Relaxed structures: Zr2Ir

One point defect at a time was put into Zr2Ir: Ir vacancy; Ir interstitial. The perfect cell has 24 atoms. Its lattice was held, and the atoms relaxed.

Zr2Ir (I4/mcm), relaxed in r2SCAN (VASP):
{"group": "I4/mcm", "cell": {"a": 6.504, "c": 5.786}, "sites": [["Ir", "4a", 0, 0, 0.25], ["Zr", "8h", 0.174, 0.326, 0.5]]}

A neutral Ir vacancy in Zr2Ir (I4/mcm), 24-atom cell, relaxed in r2SCAN (VASP):
{"group": "I422", "cell": {"a": 9.198, "c": 11.572}, "sites": [["Ir", "2a", 0, 0, 0], ["Ir", "4c", 0, 0.5, 0], ["Ir", "4d", 0, 0.5, 0.25], ["Ir", "4e", 0, 0, 0.2552], ["Zr", "16k", 0.077, 0.2487, 0.6258], ["Zr", "16k", 0.0783, 0.2513, 0.1245]]}

A neutral Ir vacancy in Zr2Ir (I4/mcm), 24-atom cell, relaxed in PBEsol (VASP):
{"group": "I422", "cell": {"a": 9.14, "c": 11.315}, "sites": [["Ir", "2a", 0, 0, 0], ["Ir", "4c", 0, 0.5, 0], ["Ir", "4d", 0, 0.5, 0.25], ["Ir", "4e", 0, 0, 0.2552], ["Zr", "16k", 0.081, 0.248, 0.6252], ["Zr", "16k", 0.0825, 0.2515, 0.1246]]}

A neutral Ir interstitial in Zr2Ir (I4/mcm), 24-atom cell, relaxed in r2SCAN (VASP):
{"group": "I-4m2", "cell": {"a": 9.198, "c": 11.572}, "sites": [["Ir", "2c", 0, 0.5, 0.25], ["Ir", "8g", 0.2379, 0.2379, 0], ["Ir", "8h", 0.2421, 0.2579, 0.25], ["Zr", "8i", 0, 0.1647, 0.6326], ["Zr", "8i", 0, 0.1791, 0.1312], ["Zr", "8i", 0, 0.3067, 0.4048], ["Zr", "8i", 0, 0.3313, 0.8665]]}

A neutral Ir interstitial in Zr2Ir (I4/mcm), 24-atom cell, relaxed in PBEsol (VASP):
{"group": "I-4m2", "cell": {"a": 9.14, "c": 11.315}, "sites": [["Ir", "2c", 0, 0.5, 0.25], ["Ir", "8g", 0.2381, 0.2381, 0], ["Ir", "8h", 0.2399, 0.2601, 0.25], ["Zr", "8i", 0, 0.1618, 0.6337], ["Zr", "8i", 0, 0.1766, 0.131], ["Zr", "8i", 0, 0.3089, 0.4084], ["Zr", "8i", 0, 0.3347, 0.8648]]}
